Relaxed structures: IrBiSe

In IrBiSe, one Bi atom in 8 was replaced by Sn, Te or Pb. All runs used one cell of 24 atoms, in which the atoms and the lattice relaxed.

IrBiSe (P213), relaxed in LDA (VASP):
{"group": "P2_13", "cell": {"a": 6.275}, "sites": [["Bi", "4a", 0.131, 0.631, 0.869], ["Ir", "4a", 0.0157, 0.0157, 0.0157], ["Se", "4a", 0.1213, 0.8787, 0.3787]]}

IrBiSe (P213), relaxed in r2SCAN+rVV10 (our DFT code):
{"group": "P2_13", "cell": {"a": 6.319}, "sites": [["Bi", "4a", 0.13, 0.37, 0.63], ["Ir", "4a", 0.0136, 0.9864, 0.4864], ["Se", "4a", 0.1208, 0.1208, 0.1208]]}

Sn substituting for Bi in IrBiSe (P213), 1 in 8, relaxed in r2SCAN (our DFT code):
{"group": "R3", "cell": {"a": 8.95, "c": 21.951}, "sites": [["Bi", "3a", 0, 0, 0.6857], ["Bi", "9b", 0.0063, 0.7521, 0.4386], ["Bi", "9b", 0.0082, 0.7531, 0.9378], ["Ir", "3a", 0, 0, 0.0065], ["Ir", "3a", 0, 0, 0.5071], ["Ir", "9b", 0.005, 0.4868, 0.4976], ["Ir", "9b", 0.0089, 0.4898, 0.998], ["Se", "3a", 0, 0, 0.309], ["Se", "3a", 0, 0, 0.811], ["Se", "9b", 0.0042, 0.2526, 0.5632], ["Se", "9b", 0.0056, 0.2515, 0.0635], ["Sn", "3a", 0, 0, 0.1849]]}

Sn substituting for Bi in IrBiSe (P213), 1 in 8, relaxed in PBEsol (our DFT code):
{"group": "R3", "cell": {"a": 8.882, "c": 21.795}, "sites": [["Bi", "3a", 0, 0, 0.3146], ["Bi", "9b", 0.0863, 0.6745, 0.2279], ["Bi", "9b", 0.0869, 0.6761, 0.7287], ["Ir", "3a", 0, 0, 0.4916], ["Ir", "3a", 0, 0, 0.9923], ["Ir", "9b", 0.152, 0.3403, 0.8361], ["Ir", "9b", 0.1546, 0.344, 0.3358], ["Se", "3a", 0, 0, 0.1886], ["Se", "3a", 0, 0, 0.6911], ["Se", "9b", 0.0846, 0.4144, 0.1035], ["Se", "9b", 0.0873, 0.4155, 0.6032], ["Sn", "3a", 0, 0, 0.8159]]}

Sn substituting for Bi in IrBiSe (P213), 1 in 8, relaxed in LDA (VASP):
{"group": "R3", "cell": {"a": 8.848, "c": 21.722}, "sites": [["Bi", "3a", 0, 0, 0.3148], ["Bi", "9b", 0.0865, 0.6749, 0.2279], ["Bi", "9b", 0.087, 0.6764, 0.7287], ["Ir", "3a", 0, 0, 0.4916], ["Ir", "3a", 0, 0, 0.9923], ["Ir", "9b", 0.152, 0.3402, 0.8361], ["Ir", "9b", 0.1547, 0.344, 0.3357], ["Se", "3a", 0, 0, 0.1886], ["Se", "3a", 0, 0, 0.6912], ["Se", "9b", 0.0845, 0.4145, 0.1035], ["Se", "9b", 0.0872, 0.4155, 0.6032], ["Sn", "3a", 0, 0, 0.816]]}

Sn substituting for Bi in IrBiSe (P213), 1 in 8, relaxed in r2SCAN+rVV10 (our DFT code):
{"group": "R3", "cell": {"a": 8.912, "c": 21.862}, "sites": [["Bi", "3a", 0, 0, 0.3144], ["Bi", "9b", 0.0856, 0.6732, 0.2281], ["Bi", "9b", 0.0865, 0.6751, 0.7289], ["Ir", "3a", 0, 0, 0.4926], ["Ir", "3a", 0, 0, 0.9933], ["Ir", "9b", 0.1533, 0.3387, 0.8358], ["Ir", "9b", 0.1561, 0.3425, 0.3354], ["Se", "3a", 0, 0, 0.1889], ["Se", "3a", 0, 0, 0.691], ["Se", "9b", 0.0849, 0.4141, 0.1035], ["Se", "9b", 0.0873, 0.4152, 0.6032], ["Sn", "3a", 0, 0, 0.8152]]}

Te substituting for Bi in IrBiSe (P213), 1 in 8, relaxed in r2SCAN (our DFT code):
{"group": "R3", "cell": {"a": 8.936, "c": 22.166}, "sites": [["Bi", "3a", 0, 0, 0.3142], ["Bi", "9b", 0.0864, 0.6731, 0.7285], ["Bi", "9b", 0.0872, 0.6723, 0.2288], ["Ir", "3a", 0, 0, 0.4931], ["Ir", "3a", 0, 0, 0.9942], ["Ir", "9b", 0.1542, 0.3338, 0.8351], ["Ir", "9b", 0.1585, 0.3444, 0.3358], ["Se", "3a", 0, 0, 0.1884], ["Se", "3a", 0, 0, 0.6901], ["Se", "9b", 0.0869, 0.4158, 0.1031], ["Se", "9b", 0.0875, 0.4153, 0.6041], ["Te", "3a", 0, 0, 0.8137]]}

Te substituting for Bi in IrBiSe (P213), 1 in 8, relaxed in PBEsol (our DFT code):
{"group": "R3", "cell": {"a": 8.865, "c": 22.012}, "sites": [["Bi", "3a", 0, 0, 0.3147], ["Bi", "9b", 0.0873, 0.6747, 0.7283], ["Bi", "9b", 0.0882, 0.6739, 0.2286], ["Ir", "3a", 0, 0, 0.4917], ["Ir", "3a", 0, 0, 0.9928], ["Ir", "9b", 0.1528, 0.3358, 0.8355], ["Ir", "9b", 0.1567, 0.3461, 0.3362], ["Se", "3a", 0, 0, 0.1883], ["Se", "3a", 0, 0, 0.6898], ["Se", "9b", 0.0864, 0.416, 0.1032], ["Se", "9b", 0.0871, 0.4157, 0.6041], ["Te", "3a", 0, 0, 0.8145]]}

Te substituting for Bi in IrBiSe (P213), 1 in 8, relaxed in LDA (VASP):
{"group": "R3", "cell": {"a": 8.833, "c": 21.935}, "sites": [["Bi", "3a", 0, 0, 0.3148], ["Bi", "9b", 0.0875, 0.6749, 0.7283], ["Bi", "9b", 0.0883, 0.6744, 0.2286], ["Ir", "3a", 0, 0, 0.4918], ["Ir", "3a", 0, 0, 0.9929], ["Ir", "9b", 0.1531, 0.3363, 0.8355], ["Ir", "9b", 0.1568, 0.346, 0.3362], ["Se", "3a", 0, 0, 0.1882], ["Se", "3a", 0, 0, 0.6899], ["Se", "9b", 0.0863, 0.4161, 0.1032], ["Se", "9b", 0.0869, 0.4157, 0.6041], ["Te", "3a", 0, 0, 0.8146]]}

Te substituting for Bi in IrBiSe (P213), 1 in 8, relaxed in r2SCAN+rVV10 (our DFT code):
{"group": "R3", "cell": {"a": 8.898, "c": 22.077}, "sites": [["Bi", "3a", 0, 0, 0.3143], ["Bi", "9b", 0.0866, 0.6733, 0.7285], ["Bi", "9b", 0.0874, 0.6726, 0.2288], ["Ir", "3a", 0, 0, 0.4928], ["Ir", "3a", 0, 0, 0.9939], ["Ir", "9b", 0.1541, 0.3343, 0.8351], ["Ir", "9b", 0.1583, 0.3447, 0.3359], ["Se", "3a", 0, 0, 0.1884], ["Se", "3a", 0, 0, 0.6901], ["Se", "9b", 0.0867, 0.4158, 0.1031], ["Se", "9b", 0.0873, 0.4154, 0.6041], ["Te", "3a", 0, 0, 0.8139]]}

Pb substituting for Bi in IrBiSe (P213), 1 in 8, relaxed in r2SCAN (our DFT code):
{"group": "R3", "cell": {"a": 8.975, "c": 21.952}, "sites": [["Bi", "3a", 0, 0, 0.3152], ["Bi", "9b", 0.0861, 0.6736, 0.228], ["Bi", "9b", 0.087, 0.6746, 0.7286], ["Ir", "3a", 0, 0, 0.4928], ["Ir", "3a", 0, 0, 0.993], ["Ir", "9b", 0.157, 0.3457, 0.8361], ["Ir", "9b", 0.157, 0.3426, 0.3354], ["Pb", "3a", 0, 0, 0.8166], ["Se", "3a", 0, 0, 0.1896], ["Se", "3a", 0, 0, 0.6891], ["Se", "9b", 0.0853, 0.4134, 0.1035], ["Se", "9b", 0.0861, 0.414, 0.603]]}

Pb substituting for Bi in IrBiSe (P213), 1 in 8, relaxed in PBEsol (our DFT code):
{"group": "R3", "cell": {"a": 8.91, "c": 21.783}, "sites": [["Bi", "3a", 0, 0, 0.3157], ["Bi", "9b", 0.0868, 0.6751, 0.2278], ["Bi", "9b", 0.0875, 0.6759, 0.7284], ["Ir", "3a", 0, 0, 0.4915], ["Ir", "3a", 0, 0, 0.9918], ["Ir", "9b", 0.155, 0.3471, 0.8365], ["Ir", "9b", 0.1552, 0.3443, 0.3358], ["Pb", "3a", 0, 0, 0.817], ["Se", "3a", 0, 0, 0.1895], ["Se", "3a", 0, 0, 0.6891], ["Se", "9b", 0.0851, 0.4138, 0.1035], ["Se", "9b", 0.0861, 0.4143, 0.6031]]}

Pb substituting for Bi in IrBiSe (P213), 1 in 8, relaxed in LDA (VASP):
{"group": "R3", "cell": {"a": 8.875, "c": 21.707}, "sites": [["Bi", "3a", 0, 0, 0.3157], ["Bi", "9b", 0.0869, 0.6753, 0.2278], ["Bi", "9b", 0.0876, 0.6762, 0.7284], ["Ir", "3a", 0, 0, 0.4915], ["Ir", "3a", 0, 0, 0.9919], ["Ir", "9b", 0.1549, 0.3466, 0.8364], ["Ir", "9b", 0.1552, 0.3443, 0.3358], ["Pb", "3a", 0, 0, 0.8173], ["Se", "3a", 0, 0, 0.1893], ["Se", "3a", 0, 0, 0.6891], ["Se", "9b", 0.0849, 0.414, 0.1035], ["Se", "9b", 0.0861, 0.4145, 0.6032]]}

Pb substituting for Bi in IrBiSe (P213), 1 in 8, relaxed in r2SCAN+rVV10 (our DFT code):
{"group": "R3", "cell": {"a": 8.938, "c": 21.859}, "sites": [["Bi", "3a", 0, 0, 0.3152], ["Bi", "9b", 0.0862, 0.6738, 0.228], ["Bi", "9b", 0.0871, 0.6749, 0.7286], ["Ir", "3a", 0, 0, 0.4926], ["Ir", "3a", 0, 0, 0.9928], ["Ir", "9b", 0.1566, 0.3458, 0.8361], ["Ir", "9b", 0.1567, 0.3429, 0.3354], ["Pb", "3a", 0, 0, 0.8166], ["Se", "3a", 0, 0, 0.1895], ["Se", "3a", 0, 0, 0.6891], ["Se", "9b", 0.0853, 0.4135, 0.1035], ["Se", "9b", 0.0861, 0.4141, 0.6031]]}
